Relaxed structures: BaGa2B2O7

In BaGa2B2O7, a fraction x of the Ga atoms was replaced by Al. Every composition used one cell of 12 atoms with 2 of these sites, and the atoms and the lattice relaxed.

BaGa2B2O7 (R32), relaxed in r2SCAN (VASP):
{"group": "R32", "cell": {"a": 5.045, "c": 25.669}, "sites": [["B", "6c", 0, 0, 0.2634], ["Ba", "3a", 0, 0, 0], ["Ga", "6c", 0, 0, 0.4318], ["O", "3b", 0, 0, 0.5], ["O", "18f", 0.036, 0.4298, 0.9331]]}

BaAlGaB2O7 (R3), relaxed in PBEsol (VASP):
{"group": "R3", "cell": {"a": 5.026, "c": 24.975}, "sites": [["Al", "3a", 0, 0, 0.4308], ["B", "3a", 0, 0, 0.2638], ["B", "3a", 0, 0, 0.7363], ["Ba", "3a", 0, 0, 0.0028], ["Ga", "3a", 0, 0, 0.568], ["O", "3a", 0, 0, 0.4981], ["O", "9b", 0.0369, 0.4216, 0.9333], ["O", "9b", 0.1178, 0.3597, 0.4001]]}

BaAl2B2O7 (R32), relaxed in r2SCAN (VASP):
{"group": "R32", "cell": {"a": 5.028, "c": 24.462}, "sites": [["Al", "6c", 0, 0, 0.4313], ["B", "6c", 0, 0, 0.2634], ["Ba", "3a", 0, 0, 0], ["O", "3b", 0, 0, 0.5], ["O", "18f", 0.0266, 0.4533, 0.9329]]}
